Relaxed structures: HfTa2TiSe8

Sheets with different numbers of (100) layers were taken from layered HfTa2TiSe8, stacked as in the bulk. Indices refer to the conventional cell of the ordered crystal (Cm). Each sheet stands free in vacuum, and its atoms and in-plane lattice relaxed.

HfTa2TiSe8 (Cm), relaxed in rVV10:
{"group": "Cm", "cell": {"a": 13.941, "b": 3.604, "c": 12.528, "beta": 116.68}, "sites": [["Hf", "2a", 0.0011, 0, 0.003], ["Se", "2a", 0.1256, 0, 0.2377], ["Se", "2a", 0.1291, 0.5, 0.4827], ["Se", "2a", 0.1305, 0.5, 0.9751], ["Se", "2a", 0.1348, 0, 0.7308], ["Se", "2a", 0.3658, 0, 0.5138], ["Se", "2a", 0.3706, 0, 0.025], ["Se", "2a", 0.3709, 0.5, 0.2708], ["Se", "2a", 0.3725, 0.5, 0.7628], ["Ta", "2a", 0.0013, 0.5, 0.7399], ["Ta", "2a", 0.4989, 0.5, 0.5004], ["Ti", "2a", 0.4988, 0, 0.258]]}

A sheet of HfTa2TiSe8 (Cm), 1 layer, relaxed in r2SCAN+D3(BJ):
12
Lattice="3.5659 0 0 0 12.3979 0 0 0 16.3524" pbc="T T F"
Se 1.783 1.112 6.581
Se 0 4.178 6.564
Se 1.783 7.219 6.596
Se 0 10.236 6.627
Ta 1.783 3.185 8.173
Ta 0 6.219 8.19
Ti 1.783 9.222 8.177
Hf 0 12.357 8.175
Se 0 8.248 9.748
Se 0 2.14 9.752
Se 1.783 5.188 9.797
Se 1.783 11.282 9.773

A sheet of HfTa2TiSe8 (Cm), 1 layer, relaxed in rVV10:
12
Lattice="3.6039 0 0 0 12.5314 0 0 0 16.3524" pbc="T T F"
Se 0 4.22 6.528
Se 1.802 1.127 6.552
Se 1.802 7.295 6.565
Se 0 10.34 6.598
Ta 1.802 3.238 8.177
Ta 0 6.283 8.193
Ti 1.802 9.31 8.178
Hf 0 12.486 8.167
Se 0 2.161 9.778
Se 1.802 5.25 9.842
Se 0 8.341 9.778
Se 1.802 11.402 9.798

A sheet of HfTa2TiSe8 (Cm), 2 layers, relaxed in r2SCAN+D3(BJ):
24
Lattice="3.5611 0 0 0 12.3848 0 0 0 22.5798" pbc="T T F"
Se 1.781 1.131 6.577
Se 0 4.181 6.574
Se 1.781 7.206 6.628
Se 0 10.212 6.643
Ta 1.781 3.208 8.193
Ta 0 6.199 8.226
Ti 1.781 9.205 8.206
Hf 0 12.353 8.156
Se 0 2.136 9.752
Se 1.781 5.186 9.833
Se 0 8.242 9.775
Se 1.781 11.288 9.762
Se 1.781 1.065 12.761
Se 0 4.118 12.796
Se 0 10.385 12.816
Se 1.781 7.141 12.852
Ta 0 0.089 14.373
Ta 1.781 3.111 14.38
Ti 0 6.109 14.387
Hf 1.781 9.251 14.419
Se 0 2.092 15.997
Se 1.781 5.133 15.953
Se 0 8.161 16.006
Se 1.781 11.441 15.971

A sheet of HfTa2TiSe8 (Cm), 2 layers, relaxed in rVV10:
24
Lattice="3.6016 0 0 0 12.5265 0 0 0 22.5798" pbc="T T F"
Se 1.801 1.148 6.53
Se 0 4.226 6.517
Se 1.801 7.284 6.581
Se 0 10.319 6.599
Hf 0 12.488 8.126
Ta 1.801 3.269 8.182
Ta 0 6.258 8.214
Ti 1.801 9.291 8.193
Se 0 2.158 9.76
Se 0 8.338 9.793
Se 1.801 11.416 9.77
Se 1.801 5.251 9.867
Se 1.801 1.078 12.733
Se 0 4.168 12.778
Se 1.801 7.224 12.843
Se 0 10.505 12.804
Ta 0 0.108 14.386
Ta 1.801 3.141 14.395
Ti 0 6.169 14.405
Hf 1.801 9.359 14.438
Se 1.801 5.195 15.999
Se 1.801 11.576 16.014
Se 0 2.121 16.053
Se 0 8.254 16.053
